Trigonal ZrV2SSe5 from first principles

This crystal was derived from ZrSn2SSe5 (P3m1; itself made from SnSe2 by substitution) by replacing Sn by V.

Method
The geometry is from PBE+D3(BJ) (GPAW, 550 eV cutoff) under symmetry constraints. Single-point runs followed with LDA (VASP).

Computing times, on virtual CPUs of a shared server
Method | k-points | One run
PBE+D3(BJ) (GPAW) | 10×10×2 | 2.6 min on 6 CPUs
LDA (VASP) | 10×10×2 | not given
r2SCAN+rVV10 (VASP) | 10×10×2 | not given
HSE06 (VASP) | 6×6×1 | not given
One run is the wall time to compute the 9-atom cell from scratch, at fixed geometry with those k-points, plus any analysis of its bands, orbitals and charges, which differs between methods.

The density of states is a broadened average over interpolated bands, and can be 20% or more from the value at the Fermi level itself. The formation energy's elemental references include the S8 molecule. The spins were started parallel, and another order may lie lower.

Properties
Property | PBE+D3(BJ) | LDA
Formation energy (eV/atom) | −0.920 | n/a
Spin moment per atom (μB) | 0.22 | 0.16
Volume per atom (Å³) | 20.19 | n/a
Density of states at E_F (states/eV per atom) | 0.43 | 0.55

It has no band gap in PBE+D3(BJ), and the states at the Fermi level are mainly V d.

Structure
The crystal is trigonal (P3m1). Its primitive cell in fractional coordinates:
a, b, c = 3.473, 3.473, 17.396 Å; α, β, γ = 90°, 90°, 120°
S 0.3333 0.6667 0.2401
Se 0.6667 0.3333 0.7567
Se 0.3333 0.6667 0.9117
Se 0.6667 0.3333 0.4273
Se 0.3333 0.6667 0.5838
Se 0.6667 0.3333 0.0847
Zr 0 0 0.3274
V 0 0 0.9983
V 0 0 0.6701